Relaxed structures: NbTaSi2

The amount of Ga in NbTaSi2 was varied, by putting it in place of one Si atom (next to 2 Nb, 6 Si and 4 Ta) in cells of 32, 16 and 8 atoms. In each cell the atoms and the lattice relaxed.

Ga substituting for Si (next to 2 Nb, 6 Si and 4 Ta) in NbTaSi2 (Pmm2), 6.25% Ga, relaxed in PBEsol (VASP):
{"group": "Fmm2", "cell": {"a": 12.926, "b": 15.96, "c": 9.709}, "sites": [["Ga", "4a", 0, 0, 0.3096], ["Nb", "8c", 0, 0.1308, 0.6313], ["Nb", "8c", 0, 0.1329, 0.1304], ["Nb", "16e", 0.2495, 0.1158, 0.134], ["Si", "4a", 0, 0, 0.8044], ["Si", "8b", 0.25, 0.25, 0.3024], ["Si", "8c", 0, 0.2489, 0.8252], ["Si", "8d", 0.1121, 0, 0.0613], ["Si", "8d", 0.1155, 0, 0.5591], ["Si", "8d", 0.2468, 0, 0.3386], ["Si", "16e", 0.1371, 0.25, 0.0701], ["Ta", "16e", 0.1251, 0.1261, 0.8821], ["Ta", "16e", 0.1257, 0.1289, 0.3832]]}

Ga substituting for Si (next to 2 Nb, 6 Si and 4 Ta) in NbTaSi2 (Pmm2), 12.5% Ga, relaxed in PBEsol (VASP):
16
Lattice="6.5402 0 0 -3.2701 3.9675 -4.8278 3.2701 3.9675 4.8278" pbc="T T T"
Ta -1.652 4.008 -2.46
Ta 1.652 4.008 -2.46
Si 3.27 1.984 -2.125
Si 0 5.951 -2.128
Ga 0 1.984 -1.763
Si 3.27 5.951 -1.666
Nb 3.27 0.179 -0.046
Nb 3.27 3.789 -0.046
Nb 0 4.165 -0.048
Nb 0 7.737 -0.048
Si 1.407 1.984 0.548
Si 5.134 1.984 0.548
Si 1.831 5.951 0.612
Si 4.709 5.951 0.612
Ta 1.618 3.927 2.368
Ta 4.922 3.927 2.368

Ga substituting for Si (next to 2 Nb, 6 Si and 4 Ta) in NbTaSi2 (Pmm2), 25% Ga, relaxed in PBEsol (VASP):
8
Lattice="3.1701 4.1141 0 3.1701 -4.1141 0 -3.1701 0 -4.8544" pbc="T T T"
Si 1.466 -2.057 -4.257
Si 1.704 2.057 -4.257
Ta -1.585 0 -2.526
Ta 1.585 0 -2.526
Si 3.17 2.057 -1.893
Ga 3.17 -2.057 -1.813
Nb 3.17 0.102 -0.087
Nb 3.17 4.012 -0.087
